Monoclinic Cs4LiAgBi2 from first principles

Cs4LiAgBi2 was modelled from K2AgBi (C2221) by replacing K by Cs, then making a 1 + 1 superlattice of Ag and Li (001) planes.

VASP relaxed the cell in PBE, with PBE PAW potentials (Li_sv, Ag, Cs_sv, Bi_d), a 520 eV cutoff, Gaussian smearing of 0.02 eV. That geometry also served for the hybrid HSE06@PBE (GPAW). A copy was also relaxed with the machine-learned potential PET-MAD-S 1.6.

Computing times, on virtual CPUs of a shared server
Method | k-points | One run
PBE (VASP) | 4×4×4 | not given
MS2 (GPAW) | 4×4×4 | 23 min on 8 CPUs
HSE06@PBE (GPAW) | 2×2×2 | 2.1 min on 2 CPUs
PET-MAD-S 1.6 | n/a | under 1 s on 1 CPU
One run is the wall time to compute the 8-atom cell from scratch, at fixed geometry with those k-points, plus any analysis of its bands, orbitals and charges, which differs between methods.

The HSE06@PBE k-mesh misses a band edge, which was reached by a step of 0.09 eV along the PBE bands. Spin-orbit coupling is left out of the properties listed below, though the crystal holds Bi. In PBE, the valence edge lies off the points of symmetry and was only roughly located, which at times puts the hole mass 10% or more off.

Property | Method and value
Band gap (eV) | PBE gives 0.62, HSE06@PBE gives 1.13
Formation energy (eV/atom) | PBE gives −0.389, PET-MAD-S 1.6 gives −0.497
Volume per atom (Å³) | PBE gives 46.27, PET-MAD-S 1.6 gives 44.40
Bulk modulus (GPa) | PET-MAD-S 1.6 gives 12
Harmonic-mean electron mass (m_e) | PBE gives 0.178
Harmonic-mean hole mass (m_e) | PBE gives 1.46

In PBE the gap is indirect; the valence edge is mainly Bi p; the conduction edge is mainly Bi s, Cs s and Ag d.

At 0 K, PET-MAD-S 1.6 finds no imaginary vibration in a supercell of 64 atoms.

The crystal is monoclinic (C2/m). Its primitive cell in extended XYZ format, in Å:
8
Lattice="-0.0036 -0.005 6.9335 7.4566 0.1216 -0.0039 -2.2086 7.123 -0.0039" pbc="T T T"
Cs 6.612 2.381 3.422
Cs -1.366 4.861 0.037
Cs 0.201 7.025 3.422
Cs 5.045 0.217 0.037
Li 2.621 3.619 5.196
Ag 2.623 3.621 1.729
Bi 3.911 5.399 3.495
Bi 1.331 1.838 6.898